Relaxed structures: BaZnO2

In BaZnO2, every Zn atom was replaced by Co or Hg. Each began in the structure of BaZnO2, and the atoms and the lattice relaxed within its symmetry.

BaZnO2 (P3121), relaxed in PBEsol (GPAW):
{"group": "P3_121", "cell": {"a": 5.864, "c": 6.699}, "sites": [["Ba", "3b", 0, 0.6534, "1/6"], ["O", "6c", 0.1245, 0.4217, 0.8751], ["Zn", "3a", 0, 0.5841, "2/3"]]}

BaCoO2 (P3121), spin-polarized, relaxed in PBEsol (GPAW) (doubtful):
{"group": "P3_121", "cell": {"a": 5.719, "c": 6.751}, "sites": [["Ba", "3b", 0, 0.6524, "1/6"], ["Co", "3a", 0, 0.6043, "2/3"], ["O", "6c", 0.1384, 0.4401, 0.8615]]}

BaHgO2 (P3121), unstable to distortion according to a learned potential, relaxed in PBEsol (GPAW):
{"group": "P3_121", "cell": {"a": 6.021, "c": 7.454}, "sites": [["Ba", "3b", 0, 0.642, "1/6"], ["Hg", "3a", 0, 0.7066, "2/3"], ["O", "6c", 0.0859, 0.4354, 0.8886]]}
